Relaxed structures: Zn2NBr

Films of Zn2NBr with (100) faces were cut to different thicknesses. Each has the bulk's composition, and bare surfaces. The in-plane lattice was held at the bulk's, and all atoms relaxed.

Zn2NBr (Pna21), relaxed in PBEsol:
{"group": "Pna2_1", "cell": {"a": 6.183, "b": 7.521, "c": 6.019}, "sites": [["Br", "4a", 0.0846, 0.6198, 0.7226], ["N", "4a", 0.0722, 0.1274, 0.7193], ["Zn", "4a", 0.0206, 0.0339, 0.0022], ["Zn", "4a", 0.1288, 0.6813, 0.1824]]}

The (100) surface of Zn2NBr (Pna21), 6.2 Å film, relaxed in PBEsol:
16
Lattice="7.5213 0 0 0 6.0188 0 0 0 17.6818" pbc="T T F"
Br 2.678 1.423 6.758
Br 4.844 4.432 6.756
Zn 7.392 0.148 7.446
Zn 0.128 3.157 7.445
N 6.596 1.728 7.767
N 0.926 4.737 7.763
Zn 4.701 1.959 7.866
Zn 2.82 4.97 7.863
Zn 6.581 1.96 9.819
Zn 0.94 4.968 9.816
N 4.687 1.727 9.919
N 2.835 4.737 9.915
Zn 3.889 0.148 10.237
Zn 3.631 3.157 10.236
Br 1.083 1.423 10.926
Br 6.439 4.432 10.924

The (100) surface of Zn2NBr (Pna21), 6.2 Å film, relaxed in r2SCAN:
16
Lattice="7.6348 0 0 0 6.0839 0 0 0 17.6818" pbc="T T F"
Br 2.752 1.419 6.756
Br 4.884 4.461 6.756
Zn 7.549 0.186 7.463
Zn 0.086 3.228 7.464
N 6.716 1.755 7.783
Zn 4.807 1.955 7.842
N 0.918 4.797 7.78
Zn 2.828 4.996 7.84
Zn 6.645 1.954 9.841
Zn 0.99 4.997 9.84
N 4.736 1.755 9.901
N 2.899 4.797 9.899
Zn 3.903 0.186 10.218
Zn 3.731 3.228 10.219
Br 1.067 1.419 10.926
Br 6.569 4.461 10.926

The (100) surface of Zn2NBr (Pna21), 9.3 Å film, relaxed in PBEsol:
24
Lattice="7.5213 0 0 0 6.0188 0 0 0 20.7733" pbc="T T F"
Br 4.597 4.646 6.551
N 0.94 4.721 6.836
Zn 4.889 2.369 7.092
Zn 7.306 0.061 7.214
Zn 0.095 3.17 7.229
Br 2.751 1.575 7.638
N 6.556 1.702 7.672
Zn 2.205 4.778 8.188
Zn 6.283 1.758 9.602
Br 6.51 4.549 10.011
N 2.773 4.583 9.996
Zn 3.554 2.926 10.319
Zn 3.968 5.936 10.454
Br 1.011 1.539 10.762
N 4.748 1.573 10.777
Zn 1.239 4.767 11.171
Zn 5.317 1.768 12.585
Br 4.77 4.585 13.136
N 0.966 4.711 13.101
Zn 7.426 0.161 13.544
Zn 0.215 3.071 13.559
Zn 2.632 5.379 13.681
N 6.581 1.712 13.937
Br 2.925 1.636 14.222

The (100) surface of Zn2NBr (Pna21), 12.4 Å film, relaxed in PBEsol:
32
Lattice="7.5213 0 0 0 6.0188 0 0 0 23.8649" pbc="T T F"
Br 4.613 4.678 6.513
N 0.966 4.775 6.822
Zn 4.91 2.416 7.096
Zn 7.336 0.116 7.204
Zn 0.109 3.229 7.21
Br 2.779 1.622 7.709
N 6.583 1.754 7.663
Zn 2.218 4.812 8.183
Zn 6.331 1.825 9.6
N 2.846 4.594 9.96
Br 6.592 4.567 10.017
Zn 3.602 2.918 10.268
Zn 4.09 5.903 10.449
N 4.803 1.58 10.766
Br 0.964 1.542 10.857
Zn 1.428 4.792 11.238
Zn 5.189 1.783 12.627
Br 4.724 4.551 13.008
N 1.042 4.589 13.099
Zn 0.329 2.894 13.416
Zn 7.362 5.927 13.597
Br 2.832 1.557 13.848
N 6.607 1.584 13.905
Zn 2.571 4.834 14.265
Zn 5.979 1.803 15.681
Br 6.54 4.631 16.156
N 2.823 4.763 16.202
Zn 3.869 0.22 16.655
Zn 3.575 3.126 16.661
Zn 1.149 5.426 16.769
N 4.727 1.766 17.043
Br 0.853 1.669 17.352

The (100) surface of Zn2NBr (Pna21), 15.5 Å film, relaxed in PBEsol:
40
Lattice="7.5213 0 0 0 6.0188 0 0 0 26.9564" pbc="T T F"
Br 4.579 4.683 6.514
N 0.93 4.789 6.809
Zn 4.885 2.425 7.126
Zn 7.308 0.13 7.214
Zn 0.081 3.245 7.218
Br 2.746 1.631 7.706
N 6.564 1.768 7.689
Zn 2.21 4.834 8.148
Zn 6.315 1.84 9.626
N 2.826 4.62 9.932
Br 6.564 4.598 10.006
Zn 3.589 2.952 10.26
Zn 4.062 5.929 10.444
N 4.773 1.605 10.772
Br 0.955 1.58 10.902
Zn 1.411 4.807 11.208
Zn 5.097 1.808 12.65
Br 4.631 4.577 12.995
N 0.978 4.623 13.056
Zn 0.2 2.965 13.386
Zn 7.322 5.974 13.57
N 6.543 1.614 13.901
Br 2.89 1.567 13.961
Zn 2.424 4.818 14.307
Zn 6.11 1.797 15.748
Br 6.566 4.589 16.054
N 2.749 4.615 16.185
Zn 3.46 2.92 16.512
Zn 3.932 5.961 16.697
Br 0.958 1.589 16.95
N 4.695 1.61 17.025
Zn 1.206 4.85 17.33
Zn 5.311 1.824 18.809
Br 4.775 4.64 19.25
N 0.958 4.777 19.267
Zn 7.44 0.236 19.738
Zn 0.213 3.14 19.742
Zn 2.636 5.435 19.83
N 6.591 1.78 20.148
Br 2.942 1.673 20.443
